Relaxed structures: BaCaCu2Si2

In BaCaCu2Si2, one Si atom in 8 was replaced by Al, Sb or Bi. All runs used one cell of 24 atoms, in which the atoms and the lattice relaxed.

BaCaCu2Si2 (P-3m1), relaxed in r2SCAN (VASP):
{"group": "P-3m1", "cell": {"a": 4.092, "c": 9.325}, "sites": [["Ba", "1a", 0, 0, 0], ["Ca", "1b", 0, 0, 0.5], ["Cu", "2d", "1/3", "2/3", 0.725], ["Si", "2d", "1/3", "2/3", 0.2694]]}

BaCaCu2Si2 (P-3m1), relaxed in PBEsol (GPAW):
{"group": "P-3m1", "cell": {"a": 4.072, "c": 9.181}, "sites": [["Ba", "1a", 0, 0, 0], ["Ca", "1b", 0, 0, 0.5], ["Cu", "2d", "1/3", "2/3", 0.7239], ["Si", "2d", "1/3", "2/3", 0.2694]]}

Al substituting for Si in BaCaCu2Si2 (P-3m1), 1 in 8, relaxed in r2SCAN (VASP):
{"group": "P3m1", "cell": {"a": 8.241, "c": 9.291}, "sites": [["Al", "1a", 0, 0, 0.7245], ["Ba", "1b", "1/3", "2/3", 0.0026], ["Ba", "3d", 0.3347, 0.1674, 0.0017], ["Ca", "1b", "1/3", "2/3", 0.4982], ["Ca", "3d", 0.3443, 0.1722, 0.4974], ["Cu", "1a", 0, 0, 0.2855], ["Cu", "1c", "2/3", "1/3", 0.7275], ["Cu", "3d", 0.0008, 0.5004, 0.2738], ["Cu", "3d", 0.1739, 0.3478, 0.723], ["Si", "1c", "2/3", "1/3", 0.2645], ["Si", "3d", 0.1661, 0.3323, 0.2717], ["Si", "3d", 0.5023, 0.0045, 0.7315]]}

Al substituting for Si in BaCaCu2Si2 (P-3m1), 1 in 8, relaxed in PBEsol (GPAW):
{"group": "P3m1", "cell": {"a": 8.236, "c": 9.017}, "sites": [["Al", "1a", 0, 0, 0.7096], ["Ba", "1b", "1/3", "2/3", 0.0046], ["Ba", "3d", 0.3308, 0.1654, 0.0002], ["Ca", "1b", "1/3", "2/3", 0.4992], ["Ca", "3d", 0.3521, 0.176, 0.4975], ["Cu", "1a", 0, 0, 0.2989], ["Cu", "1c", "2/3", "1/3", 0.7309], ["Cu", "3d", 0.0015, 0.5008, 0.2734], ["Cu", "3d", 0.1736, 0.3472, 0.7182], ["Si", "1c", "2/3", "1/3", 0.2581], ["Si", "3d", 0.1652, 0.3305, 0.2764], ["Si", "3d", 0.5023, 0.0045, 0.7339]]}

Sb substituting for Si in BaCaCu2Si2 (P-3m1), 1 in 8, relaxed in r2SCAN (VASP):
{"group": "P3m1", "cell": {"a": 8.277, "c": 9.337}, "sites": [["Ba", "1b", "1/3", "2/3", 0.0046], ["Ba", "3d", 0.3367, 0.1683, 0.0058], ["Ca", "1b", "1/3", "2/3", 0.495], ["Ca", "3d", 0.3401, 0.1701, 0.4948], ["Cu", "1a", 0, 0, 0.2753], ["Cu", "1c", "2/3", "1/3", 0.726], ["Cu", "3d", 0.0007, 0.5003, 0.2747], ["Cu", "3d", 0.1773, 0.3547, 0.7233], ["Sb", "1a", 0, 0, 0.7294], ["Si", "1c", "2/3", "1/3", 0.269], ["Si", "3d", 0.1662, 0.3325, 0.2703], ["Si", "3d", 0.5014, 0.0028, 0.7313]]}

Sb substituting for Si in BaCaCu2Si2 (P-3m1), 1 in 8, relaxed in PBEsol (GPAW):
{"group": "P3m1", "cell": {"a": 8.248, "c": 9.143}, "sites": [["Ba", "1b", "1/3", "2/3", 0.0036], ["Ba", "3d", 0.3368, 0.1684, 0.0052], ["Ca", "1b", "1/3", "2/3", 0.4956], ["Ca", "3d", 0.3396, 0.1698, 0.4956], ["Cu", "1a", 0, 0, 0.2765], ["Cu", "1c", "2/3", "1/3", 0.7245], ["Cu", "3d", 0.0005, 0.5003, 0.2764], ["Cu", "3d", 0.1767, 0.3534, 0.7213], ["Sb", "1a", 0, 0, 0.7299], ["Si", "1c", "2/3", "1/3", 0.2697], ["Si", "3d", 0.1663, 0.3325, 0.2708], ["Si", "3d", 0.5016, 0.0031, 0.7308]]}

Bi substituting for Si in BaCaCu2Si2 (P-3m1), 1 in 8, relaxed in r2SCAN (VASP):
{"group": "P3m1", "cell": {"a": 8.301, "c": 9.358}, "sites": [["Ba", "1b", "1/3", "2/3", 0.005], ["Ba", "3d", 0.3384, 0.1692, 0.0074], ["Bi", "1a", 0, 0, 0.7302], ["Ca", "1b", "1/3", "2/3", 0.4932], ["Ca", "3d", 0.3424, 0.1712, 0.4936], ["Cu", "1a", 0, 0, 0.2755], ["Cu", "1c", "2/3", "1/3", 0.7259], ["Cu", "3d", 0.001, 0.5005, 0.2746], ["Cu", "3d", 0.1822, 0.3645, 0.7238], ["Si", "1c", "2/3", "1/3", 0.2689], ["Si", "3d", 0.1662, 0.3325, 0.2699], ["Si", "3d", 0.5033, 0.0065, 0.7311]]}

Bi substituting for Si in BaCaCu2Si2 (P-3m1), 1 in 8, relaxed in PBEsol (GPAW):
{"group": "P3m1", "cell": {"a": 8.275, "c": 9.17}, "sites": [["Ba", "1b", "1/3", "2/3", 0.0043], ["Ba", "3d", 0.3386, 0.1693, 0.0074], ["Bi", "1a", 0, 0, 0.7305], ["Ca", "1b", "1/3", "2/3", 0.4934], ["Ca", "3d", 0.3424, 0.1712, 0.494], ["Cu", "1a", 0, 0, 0.2774], ["Cu", "1c", "2/3", "1/3", 0.7247], ["Cu", "3d", 0.0008, 0.5004, 0.2761], ["Cu", "3d", 0.1817, 0.3633, 0.7213], ["Si", "1c", "2/3", "1/3", 0.2695], ["Si", "3d", 0.1663, 0.3325, 0.2705], ["Si", "3d", 0.5034, 0.0068, 0.7307]]}
